Relaxed structures: Cu4O3

In Cu4O3, one Cu atom in 16 (2-fold site) was replaced by Cr or Ru. All runs used one cell of 28 atoms, in which the atoms and the lattice relaxed.

Cu4O3 (I41/amd), spin-polarized, relaxed in r2SCAN+rVV10:
{"group": "I4_1/amd", "origin": 2, "cell": {"a": 5.769, "c": 9.847}, "sites": [["Cu", "8c", 0, 0, 0], ["Cu", "8d", 0, 0, 0.5], ["O", "4a", 0, 0.25, 0.875], ["O", "8e", 0, 0.25, 0.1367]]}

Cr substituting for Cu (2-fold site) in Cu4O3 (I41/amd), 1 in 16, spin-polarized, relaxed in r2SCAN:
28
Lattice="2.9106 2.8672 -4.9067 2.9022 2.9894 4.9758 5.8033 -5.8468 -0.0789" pbc="T T T"
Cu 8.719 -1.574 -3.755
Cu 5.81 -1.504 -3.729
Cu 2.908 1.42 -3.69
Cu 5.785 1.425 -3.673
O 2.911 2.841 -2.55
O 5.814 2.881 -2.435
O 5.802 -0.06 -2.33
Cu 7.26 -2.984 -1.298
Cu 4.355 -2.937 -1.276
Cu 1.453 -0.014 -1.237
Cu 4.393 -0.037 -1.169
Cu 7.261 -0.009 -1.241
Cu 4.359 2.914 -1.202
O 8.72 0.042 -0.153
O 2.903 0.024 -0.116
O 5.811 -3.003 0.042
O 2.907 -2.89 -0.012
O 8.708 -2.899 -0.048
O 5.808 2.987 0.146
Cr 5.806 -1.443 1.212
Cu 8.737 -1.443 1.19
Cu 2.904 1.481 1.251
Cu 5.804 1.555 1.272
O 8.705 0.004 2.436
O 5.8 0.118 2.382
O 2.906 2.937 2.619
Cu 7.219 -2.848 3.592
Cu 4.351 0.099 3.722

Cr substituting for Cu (2-fold site) in Cu4O3 (I41/amd), 1 in 16, spin-polarized, relaxed in PBEsol (doubtful):
28
Lattice="2.8897 2.8536 -4.8355 2.9269 2.9742 4.93 5.8235 -5.835 -0.0503" pbc="T T T"
Cu 5.807 -1.507 -3.658
Cu 8.747 -1.516 -3.606
Cu 2.895 1.411 -3.633
Cu 5.795 1.428 -3.599
O 2.916 2.837 -2.51
O 5.835 2.866 -2.362
O 5.81 -0.063 -2.282
Cu 7.25 -2.957 -1.253
Cu 4.362 -2.934 -1.24
Cu 1.45 -0.016 -1.215
Cu 7.27 -0.02 -1.193
Cu 4.359 2.898 -1.168
Cu 4.406 -0.038 -1.125
O 2.895 0.019 -0.108
O 8.73 0.024 -0.104
O 2.915 -2.872 0.006
O 8.705 -2.905 -0.025
O 5.838 -2.933 0.118
O 5.801 2.959 0.174
Cu 8.746 -1.467 1.213
Cr 5.826 -1.446 1.225
Cu 2.914 1.471 1.25
Cu 5.794 1.477 1.22
O 5.813 0.04 2.331
O 8.736 -0.021 2.443
O 2.932 2.923 2.608
Cu 7.245 -2.855 3.574
Cu 4.401 0.064 3.702

Cr substituting for Cu (2-fold site) in Cu4O3 (I41/amd), 1 in 16, spin-polarized, relaxed in r2SCAN+rVV10:
28
Lattice="2.8918 2.8459 -4.905 2.8865 2.9733 4.9796 5.7703 -5.811 -0.0806" pbc="T T T"
Cu 8.666 -1.568 -3.751
Cu 5.775 -1.498 -3.729
Cu 2.89 1.408 -3.689
Cu 5.748 1.412 -3.671
O 2.893 2.819 -2.541
O 5.78 2.858 -2.432
O 5.767 -0.064 -2.334
Cu 7.218 -2.967 -1.296
Cu 4.329 -2.92 -1.277
Cu 1.444 -0.015 -1.236
Cu 4.366 -0.036 -1.168
Cu 7.219 -0.011 -1.239
Cu 4.333 2.895 -1.199
O 2.884 0.026 -0.11
O 8.67 0.042 -0.144
O 5.776 -2.986 0.039
O 2.89 -2.87 -0.015
O 8.657 -2.879 -0.047
O 5.774 2.971 0.143
Cr 5.773 -1.434 1.213
Cu 8.689 -1.434 1.192
Cu 2.887 1.472 1.253
Cu 5.771 1.546 1.273
O 8.655 0.003 2.442
O 5.769 0.118 2.387
O 2.891 2.917 2.617
Cu 7.179 -2.832 3.594
Cu 4.328 0.1 3.722
